Relaxed structures: SbPO4

Sheets with different numbers of (001) layers were taken from layered SbPO4, stacked as in the bulk. Indices refer to the conventional cell of the ordered crystal (P21/m). Each sheet stands free in vacuum, and its atoms and in-plane lattice relaxed.

A sheet of SbPO4 (P21/m), 1 layer, relaxed in PBE+D3(BJ) (VASP):
12
Lattice="6.7923 0 0 0 4.7844 0 0 0 16.3237" pbc="T T F"
Sb 1.698 3.93 6.614
O 3.85 4.057 6.753
O 6.339 4.057 6.753
O 1.698 1.045 7.315
P 5.094 3.663 7.542
O 5.094 2.113 7.827
O 1.698 3.198 8.497
P 1.698 1.648 8.782
O 5.094 4.266 9.009
O 0.454 1.254 9.571
O 2.943 1.254 9.571
Sb 5.094 1.381 9.709

A sheet of SbPO4 (P21/m), 2 layers, relaxed in PBE+D3(BJ) (VASP):
24
Lattice="6.8057 0 0 0 4.7591 0 0 0 21.3476" pbc="T T F"
Sb 1.701 3.955 6.534
O 3.854 4.062 6.694
O 6.354 4.062 6.694
O 1.701 1.107 7.227
P 5.104 3.673 7.491
O 5.104 2.132 7.787
O 1.701 3.241 8.436
P 1.701 1.69 8.694
O 5.104 4.293 8.945
O 0.478 1.271 9.505
O 2.925 1.271 9.505
Sb 5.104 1.409 9.71
Sb 1.701 4.398 11.638
O 3.881 4.535 11.843
O 6.327 4.535 11.843
O 1.701 1.514 12.403
P 5.104 4.117 12.653
O 5.104 2.566 12.912
O 1.701 3.674 13.561
P 1.701 2.134 13.857
O 5.104 4.7 14.12
O 0.451 1.744 14.654
O 2.951 1.744 14.654
Sb 5.104 1.851 14.814
